Relaxed structures: PtNi3GeSi3

A uniaxial stress strained PtNi3GeSi3 along [100]. Positive strain is tensile. Indices refer to the conventional cell of the ordered crystal (Pm). The atoms and the rest of the lattice relaxed, so that the only stress is the imposed one.

PtNi3GeSi3 (Pm), +1% uniaxial strain along [100], relaxed in PBEsol:
{"group": "Pm", "cell": {"a": 5.285, "b": 3.43, "c": 5.724, "beta": 90.2}, "sites": [["Ge", "1b", 0.809, 0.5, 0.4014], ["Ni", "1a", 0.0132, 0, 0.1902], ["Ni", "1a", 0.5008, 0, 0.3058], ["Ni", "1b", 0.4917, 0.5, 0.6925], ["Pt", "1b", 0.9971, 0.5, 0.8164], ["Si", "1a", 0.1927, 0, 0.5736], ["Si", "1a", 0.669, 0, 0.9253], ["Si", "1b", 0.3265, 0.5, 0.095]]}

PtNi3GeSi3 (Pm), +2% uniaxial strain along [100], relaxed in PBEsol:
{"group": "Pm", "cell": {"a": 5.337, "b": 3.408, "c": 5.714, "beta": 90.22}, "sites": [["Ge", "1b", 0.8086, 0.5, 0.4021], ["Ni", "1a", 0.0137, 0, 0.1902], ["Ni", "1a", 0.5001, 0, 0.3067], ["Ni", "1b", 0.4917, 0.5, 0.6919], ["Pt", "1b", 0.9974, 0.5, 0.8168], ["Si", "1a", 0.1922, 0, 0.5725], ["Si", "1a", 0.6697, 0, 0.9261], ["Si", "1b", 0.3266, 0.5, 0.0937]]}

PtNi3GeSi3 (Pm), +3% uniaxial strain along [100], relaxed in PBEsol:
{"group": "Pm", "cell": {"a": 5.389, "b": 3.381, "c": 5.715, "beta": 90.23}, "sites": [["Ge", "1b", 0.8082, 0.5, 0.4033], ["Ni", "1a", 0.0141, 0, 0.1905], ["Ni", "1a", 0.4992, 0, 0.3072], ["Ni", "1b", 0.4917, 0.5, 0.6913], ["Pt", "1b", 0.9978, 0.5, 0.8172], ["Si", "1a", 0.192, 0, 0.5711], ["Si", "1a", 0.6704, 0, 0.9274], ["Si", "1b", 0.3265, 0.5, 0.0919]]}

PtNi3GeSi3 (Pm), +3% uniaxial strain along [100], other dimensions held, relaxed in PBEsol:
{"group": "Pm", "cell": {"a": 5.389, "b": 3.449, "c": 5.737, "beta": 90.17}, "sites": [["Ge", "1b", 0.8072, 0.5, 0.4016], ["Ni", "1a", 0.0127, 0, 0.1909], ["Ni", "1a", 0.4984, 0, 0.3054], ["Ni", "1b", 0.4927, 0.5, 0.693], ["Pt", "1b", 0.9989, 0.5, 0.8163], ["Si", "1a", 0.1926, 0, 0.5737], ["Si", "1a", 0.6719, 0, 0.9255], ["Si", "1b", 0.3257, 0.5, 0.0936]]}
